Relaxed structures: W2Mo5N7

Biaxial strain was applied to W2Mo5N7 in the (0001) plane. Positive strain is tensile. The atoms and the rest of the lattice relaxed, so that the only stress is the imposed one.

W2Mo5N7 (P-6m2), relaxed in PBE (VASP):
{"group": "P-6m2", "cell": {"a": 2.875, "c": 20.064}, "sites": [["Mo", "1a", 0, 0, 0], ["Mo", "2g", 0, 0, 0.1419], ["Mo", "2g", 0, 0, 0.2839], ["N", "1d", "1/3", "2/3", 0.5], ["N", "2h", "1/3", "2/3", 0.0706], ["N", "2h", "1/3", "2/3", 0.2126], ["N", "2h", "1/3", "2/3", 0.3588], ["W", "2g", 0, 0, 0.4277]]}

W2Mo5N7 (P-6m2), -0.75% biaxial strain in the (0001) plane, relaxed in PBE (VASP):
{"group": "P-6m2", "cell": {"a": 2.853, "c": 20.166}, "sites": [["Mo", "1a", 0, 0, 0], ["Mo", "2g", 0, 0, 0.1419], ["Mo", "2g", 0, 0, 0.2838], ["N", "1d", "1/3", "2/3", 0.5], ["N", "2h", "1/3", "2/3", 0.0705], ["N", "2h", "1/3", "2/3", 0.2125], ["N", "2h", "1/3", "2/3", 0.3587], ["W", "2g", 0, 0, 0.4277]]}

W2Mo5N7 (P-6m2), -1.5% biaxial strain in the (0001) plane, relaxed in PBE (VASP):
{"group": "P-6m2", "cell": {"a": 2.832, "c": 20.269}, "sites": [["Mo", "1a", 0, 0, 0], ["Mo", "2g", 0, 0, 0.1418], ["Mo", "2g", 0, 0, 0.2838], ["N", "1d", "1/3", "2/3", 0.5], ["N", "2h", "1/3", "2/3", 0.0706], ["N", "2h", "1/3", "2/3", 0.2125], ["N", "2h", "1/3", "2/3", 0.3585], ["W", "2g", 0, 0, 0.4277]]}

W2Mo5N7 (P-6m2), -2.25% biaxial strain in the (0001) plane, relaxed in PBE (VASP):
{"group": "P-6m2", "cell": {"a": 2.81, "c": 20.37}, "sites": [["Mo", "1a", 0, 0, 0], ["Mo", "2g", 0, 0, 0.1419], ["Mo", "2g", 0, 0, 0.2838], ["N", "1d", "1/3", "2/3", 0.5], ["N", "2h", "1/3", "2/3", 0.0706], ["N", "2h", "1/3", "2/3", 0.2126], ["N", "2h", "1/3", "2/3", 0.3585], ["W", "2g", 0, 0, 0.4277]]}

W2Mo5N7 (P-6m2), -2.25% biaxial strain in the (0001) plane, other dimensions held, relaxed in PBE (VASP):
{"group": "P-6m2", "cell": {"a": 2.81, "c": 20.064}, "sites": [["Mo", "1a", 0, 0, 0], ["Mo", "2g", 0, 0, 0.1419], ["Mo", "2g", 0, 0, 0.2839], ["N", "1d", "1/3", "2/3", 0.5], ["N", "2h", "1/3", "2/3", 0.0706], ["N", "2h", "1/3", "2/3", 0.2126], ["N", "2h", "1/3", "2/3", 0.358], ["W", "2g", 0, 0, 0.4277]]}
